Relaxed structures: SnSiC2

One point defect at a time was put into SnSiC2: Sn vacancy (site 2 of 2); H interstitial. The perfect cell has 32 atoms. Its lattice was held, and the atoms relaxed.

A neutral Sn vacancy (site 2 of 2) in SnSiC2 (P3m1), 32-atom cell, spin-polarized, relaxed in PBEsol (GPAW):
{"group": "P3m1", "cell": {"a": 6.641, "c": 10.948}, "sites": [["C", "1a", 0, 0, 0.0009], ["C", "1a", 0, 0, 0.4965], ["C", "1b", "1/3", "2/3", 0.7769], ["C", "1c", "2/3", "1/3", 0.2257], ["C", "3d", 0.0004, 0.5002, 0.5026], ["C", "3d", 0.0016, 0.5008, 0.0022], ["C", "3d", 0.167, 0.334, 0.2252], ["C", "3d", 0.3426, 0.1713, 0.7777], ["Si", "1a", 0, 0, 0.1755], ["Si", "1b", "1/3", "2/3", 0.9476], ["Si", "3d", 0.001, 0.5005, 0.1746], ["Si", "3d", 0.3342, 0.1671, 0.9469], ["Sn", "1c", "2/3", "1/3", 0.426], ["Sn", "3d", 0.0038, 0.5019, 0.6968], ["Sn", "3d", 0.1658, 0.3316, 0.4273]]}
